Computed properties of Ag5CuSb2 (Pmm2)

Ag5CuSb2 was modelled from Ag5CuSn2 (Pmm2; itself made from Ag3Sn by substitution) by replacing Sn by Sb.

We optimised the atoms and lattice with plane-wave PBE in VASP, keeping the symmetry. For comparison we relaxed it with the machine-learned potential PET-MAD-S 1.6.

Computing times, on virtual CPUs of a shared server
Method | k-points | One run
PBE (VASP) | 8×6×7 | 2.5 min on 4 CPUs
PET-MAD-S 1.6 | n/a | under 1 s on 1 CPU
One run is the wall time to compute the 8-atom cell from scratch, at fixed geometry with those k-points, plus any analysis of its bands, orbitals and charges, which differs between methods.

The density of states is a broadened average over interpolated bands, and can be 20% or more from the value at the Fermi level itself.

data_Ag5CuSb2
_symmetry_space_group_name_H-M 'Pmm2'
_symmetry_Int_Tables_number 25
_cell_length_a 4.843
_cell_length_b 5.92
_cell_length_c 5.341
_cell_angle_alpha 90
_cell_angle_beta 90
_cell_angle_gamma 90
loop_
_atom_site_label
_atom_site_fract_x
_atom_site_fract_y
_atom_site_fract_z
Cu1 0 0.5 0.3243
Ag1 0.5 0 0.6793
Ag2 0 0.2568 0.8511
Ag3 0.5 0.2535 0.1562
Sb1 0 0 0.3363
Sb2 0.5 0.5 0.6455

Formation energy (eV/atom): PBE gives 0.063, PET-MAD-S 1.6 gives 0.096
Volume per atom (Å³): PBE gives 19.14, PET-MAD-S 1.6 gives 18.71
Bulk modulus (GPa): PET-MAD-S 1.6 gives 87
Density of states at E_F (states/eV per atom): PBE gives 0.26

It has no band gap in PBE.

At 0 K, PET-MAD-S 1.6 finds no imaginary vibration in a supercell of 64 atoms. In PBE it is unstable against its elements.